Crystal record: CaNbO3 (Pm-3m)

This crystal was derived from SrTiO3 (Pm-3m) by replacing Sr by Ca, then replacing Ti by Nb.

The geometry is from PBEsol (VASP, 520 eV cutoff) under symmetry constraints. Values from the machine-learned potential SevenNet-0 follow a separate relaxation.

Computing times, on virtual CPUs of a shared server
Method | k-points | One run
PBEsol (VASP) | 10×10×10 | 60 s on 1 CPU
r2SCAN (VASP) | 10×10×10 | 3 min on 1 CPU
SevenNet-0 | n/a | under 1 s on 1 CPU
One run is the wall time to compute the 5-atom cell from scratch, at fixed geometry with those k-points, plus any analysis of its bands, orbitals and charges, which differs between methods.

A machine-learned potential finds that this structure, once disturbed, distorts and gains at least 90 meV per atom. The density of states is a broadened average over interpolated bands, and can be 20% or more from the value at the Fermi level itself.

Cubic, Pm-3m (No. 221), with a = 3.980 Å
O 3c (0, 1/2, 1/2)
Nb 1b (1/2, 1/2, 1/2)
Ca 1a (0, 0, 0)

At 0 K, PBEsol finds it unstable, with imaginary vibration at the zone centre (down to 87i cm⁻¹).

Property | PBEsol | SevenNet-0
Formation energy (eV/atom) | −2.864 | −2.675
Volume per atom (Å³) | 12.61 | 13.27
Bulk modulus (GPa) | 193 | 179
Density of states at E_F (states/eV per atom) | 0.23 | n/a
Shear modulus (GPa) | 66 | 56
Debye temperature from elasticity (K) | 537 | 499
Highest phonon at Γ (cm⁻¹) | 662 | 611

It has no band gap in PBEsol, and the states at the Fermi level are mainly Nb d.